Relaxed structures: Al4SiO8

Biaxial strain was applied to Al4SiO8 in the (001) plane. Positive strain is tensile. Indices refer to the conventional cell of the ordered crystal (C2/m). The atoms and the rest of the lattice relaxed, so that the only stress is the imposed one.

Al4SiO8 (C2/m), relaxed in HSE06 (VASP):
{"group": "C2/m", "cell": {"a": 11.779, "b": 2.85, "c": 9.023, "beta": 125.5}, "sites": [["Al", "4i", 0.0383, 0.5, 0.7191], ["Al", "4i", 0.2417, 0, 0.6403], ["O", "4i", 0.0565, 0.5, 0.9267], ["O", "4i", 0.1114, 0, 0.6972], ["O", "4i", 0.1445, 0.5, 0.4613], ["O", "4i", 0.1577, 0, 0.2114], ["Si", "2a", 0, 0, 0]]}

Al4SiO8 (C2/m), -1.2% biaxial strain in the (001) plane, relaxed in HSE06 (VASP):
{"group": "C2/m", "cell": {"a": 11.636, "b": 2.816, "c": 9.043, "beta": 125.1}, "sites": [["Al", "4i", 0.0382, 0.5, 0.7207], ["Al", "4i", 0.2415, 0, 0.6392], ["O", "4i", 0.0599, 0.5, 0.9298], ["O", "4i", 0.1124, 0, 0.6981], ["O", "4i", 0.1441, 0.5, 0.4615], ["O", "4i", 0.156, 0, 0.2128], ["Si", "2a", 0, 0, 0]]}

Al4SiO8 (C2/m), -1.2% biaxial strain in the (001) plane, relaxed in PBEsol (VASP):
{"group": "C2/m", "cell": {"a": 11.643, "b": 2.831, "c": 9.077, "beta": 124.98}, "sites": [["Al", "4i", 0.0381, 0.5, 0.7211], ["Al", "4i", 0.2415, 0, 0.6387], ["O", "4i", 0.0619, 0.5, 0.9318], ["O", "4i", 0.1129, 0, 0.6986], ["O", "4i", 0.1443, 0.5, 0.4621], ["O", "4i", 0.1552, 0, 0.214], ["Si", "2a", 0, 0, 0]]}

Al4SiO8 (C2/m), -1.2% biaxial strain in the (001) plane, relaxed in r2SCAN (VASP):
{"group": "C2/m", "cell": {"a": 11.624, "b": 2.82, "c": 9.054, "beta": 125.15}, "sites": [["Al", "4i", 0.039, 0.5, 0.7214], ["Al", "4i", 0.2413, 0, 0.6386], ["O", "4i", 0.0609, 0.5, 0.9304], ["O", "4i", 0.1127, 0, 0.6981], ["O", "4i", 0.1438, 0.5, 0.4611], ["O", "4i", 0.156, 0, 0.2133], ["Si", "2a", 0, 0, 0]]}

Al4SiO8 (C2/m), -2.4% biaxial strain in the (001) plane, relaxed in HSE06 (VASP):
{"group": "C2/m", "cell": {"a": 11.495, "b": 2.782, "c": 9.07, "beta": 124.7}, "sites": [["Al", "4i", 0.038, 0.5, 0.7229], ["Al", "4i", 0.2411, 0, 0.6379], ["O", "4i", 0.0639, 0.5, 0.9339], ["O", "4i", 0.1137, 0, 0.7], ["O", "4i", 0.1435, 0.5, 0.4621], ["O", "4i", 0.1535, 0, 0.2147], ["Si", "2a", 0, 0, 0]]}

Al4SiO8 (C2/m), -2.4% biaxial strain in the (001) plane, relaxed in PBEsol (VASP):
{"group": "C2/m", "cell": {"a": 11.502, "b": 2.796, "c": 9.111, "beta": 124.59}, "sites": [["Al", "4i", 0.0378, 0.5, 0.7237], ["Al", "4i", 0.2409, 0, 0.6373], ["O", "4i", 0.0664, 0.5, 0.9366], ["O", "4i", 0.1146, 0, 0.7013], ["O", "4i", 0.1436, 0.5, 0.4631], ["O", "4i", 0.1522, 0, 0.2163], ["Si", "2a", 0, 0, 0]]}

Al4SiO8 (C2/m), -2.4% biaxial strain in the (001) plane, relaxed in r2SCAN (VASP):
{"group": "C2/m", "cell": {"a": 11.483, "b": 2.786, "c": 9.082, "beta": 124.77}, "sites": [["Al", "4i", 0.0388, 0.5, 0.7236], ["Al", "4i", 0.2409, 0, 0.6374], ["O", "4i", 0.0649, 0.5, 0.9345], ["O", "4i", 0.1141, 0, 0.7], ["O", "4i", 0.1432, 0.5, 0.4617], ["O", "4i", 0.1535, 0, 0.2152], ["Si", "2a", 0, 0, 0]]}

Al4SiO8 (C2/m), -3.6% biaxial strain in the (001) plane, relaxed in HSE06 (VASP):
{"group": "C2/m", "cell": {"a": 11.354, "b": 2.748, "c": 9.107, "beta": 124.3}, "sites": [["Al", "4i", 0.0373, 0.5, 0.7259], ["Al", "4i", 0.2403, 0, 0.6365], ["O", "4i", 0.0688, 0.5, 0.9393], ["O", "4i", 0.1157, 0, 0.7035], ["O", "4i", 0.1428, 0.5, 0.4634], ["O", "4i", 0.1498, 0, 0.2174], ["Si", "2a", 0, 0, 0]]}

Al4SiO8 (C2/m), -3.6% biaxial strain in the (001) plane, relaxed in PBEsol (VASP):
{"group": "C2/m", "cell": {"a": 11.361, "b": 2.762, "c": 9.153, "beta": 124.16}, "sites": [["Al", "4i", 0.0368, 0.5, 0.7271], ["Al", "4i", 0.2398, 0, 0.6359], ["O", "4i", 0.0719, 0.5, 0.9428], ["O", "4i", 0.1169, 0, 0.7057], ["O", "4i", 0.1428, 0.5, 0.4649], ["O", "4i", 0.1475, 0, 0.2194], ["Si", "2a", 0, 0, 0]]}

Al4SiO8 (C2/m), -3.6% biaxial strain in the (001) plane, relaxed in r2SCAN (VASP):
{"group": "C2/m", "cell": {"a": 11.342, "b": 2.752, "c": 9.117, "beta": 124.37}, "sites": [["Al", "4i", 0.0382, 0.5, 0.7265], ["Al", "4i", 0.2401, 0, 0.636], ["O", "4i", 0.0697, 0.5, 0.9397], ["O", "4i", 0.116, 0, 0.7035], ["O", "4i", 0.1425, 0.5, 0.463], ["O", "4i", 0.1499, 0, 0.2178], ["Si", "2a", 0, 0, 0]]}

Al4SiO8 (C2/m), -3.6% biaxial strain in the (001) plane, other dimensions held, relaxed in HSE06 (VASP):
{"group": "C2/m", "cell": {"a": 11.354, "b": 2.748, "c": 8.915, "beta": 124.52}, "sites": [["Al", "4i", 0.0388, 0.5, 0.7242], ["Al", "4i", 0.2414, 0, 0.6373], ["O", "4i", 0.0683, 0.5, 0.9384], ["O", "4i", 0.1162, 0, 0.7023], ["O", "4i", 0.1427, 0.5, 0.4624], ["O", "4i", 0.1509, 0, 0.2165], ["Si", "2a", 0, 0, 0]]}

Al4SiO8 (C2/m), -3.6% biaxial strain in the (001) plane, other dimensions held, relaxed in PBEsol (VASP):
{"group": "C2/m", "cell": {"a": 11.361, "b": 2.762, "c": 8.944, "beta": 124.38}, "sites": [["Al", "4i", 0.0384, 0.5, 0.7251], ["Al", "4i", 0.2412, 0, 0.6369], ["O", "4i", 0.0712, 0.5, 0.9417], ["O", "4i", 0.1173, 0, 0.7042], ["O", "4i", 0.1427, 0.5, 0.4638], ["O", "4i", 0.149, 0, 0.2184], ["Si", "2a", 0, 0, 0]]}

Al4SiO8 (C2/m), -3.6% biaxial strain in the (001) plane, other dimensions held, relaxed in r2SCAN (VASP):
{"group": "C2/m", "cell": {"a": 11.342, "b": 2.752, "c": 8.925, "beta": 124.54}, "sites": [["Al", "4i", 0.0394, 0.5, 0.7247], ["Al", "4i", 0.2413, 0, 0.6369], ["O", "4i", 0.0691, 0.5, 0.9388], ["O", "4i", 0.1165, 0, 0.7023], ["O", "4i", 0.1424, 0.5, 0.4622], ["O", "4i", 0.151, 0, 0.2169], ["Si", "2a", 0, 0, 0]]}
